Computed properties of Mn2In (I4/mmm)

Mn2In was modelled from Mn2Ga (I4/mmm) by replacing Ga by In.

Structure relaxed by PBEsol in our DFT code. Also run on that structure: LDA (GPAW). Relaxed separately: the machine-learned potential PET-OMat-S and r2SCAN (VASP).

Computing times, on virtual CPUs of a shared AMD EPYC server
Method | k-points | One run
PBEsol (our DFT code) | 13×13×13 | 59 s on 1 CPU
LDA (GPAW) | 13×13×13 | not given
r2SCAN (VASP) | 13×13×13 | not given
PET-OMat-S | n/a | under 1 s on 1 CPU
One run is the wall time to compute the 3-atom cell from scratch, at fixed geometry with those k-points, plus any analysis of its bands, orbitals and charges, which differs between methods.

PBEsol: This metal's shear constants change too much with the k-mesh or smearing to give. The formation energy's elemental references include antiferromagnetic fcc Mn. The density of states is a broadened average over interpolated bands, and can be 20% or more from the value at the Fermi level itself. Bulk Mn2In was computed with parallel spins. At its relaxed geometry under PBEsol, the lower of two antiparallel starts ends about 90 meV per magnetic atom lower, so the moment, gap and stability given are not the ground state's.

The crystal is tetragonal (I4/mmm). Its primitive cell in POSCAR format:
Mn2In
1.0
0 -3.0848 0
-3.0848 0 0
1.5424 -1.5424 -4.8486
Mn In
2 1
Direct
0.3234 0.6766 0.3533
0.6766 0.3234 0.6467
0 0 0

Property | PBEsol | PET-OMat-S | r2SCAN | LDA
Formation energy (eV/atom) | 0.344 | 0.206 | −0.014 | n/a
Spin moment per atom (μB) | 2.08 | n/a | 2.42 | 1.90
Volume per atom (Å³) | 15.38 | 16.64 | 16.94 | n/a
Bulk modulus (GPa) | n/a | 99 | n/a | n/a
Density of states at E_F (states/eV per atom) | 0.69 | n/a | 0.40 | 1.04
Highest phonon at Γ (cm⁻¹) | 233 | 247 | 237 | n/a

It has no band gap in PBEsol, and the states at the Fermi level are mainly Mn d. MS0 in the program VASP has no result, as its relaxation didn't settle in 14 steps. The hybrid HSE06 in our DFT code has no result, as it relaxes the crystal to another structure.

At 0 K, PET-OMat-S finds no imaginary vibration in a supercell of 12 atoms. In PBEsol it is unstable against its elements.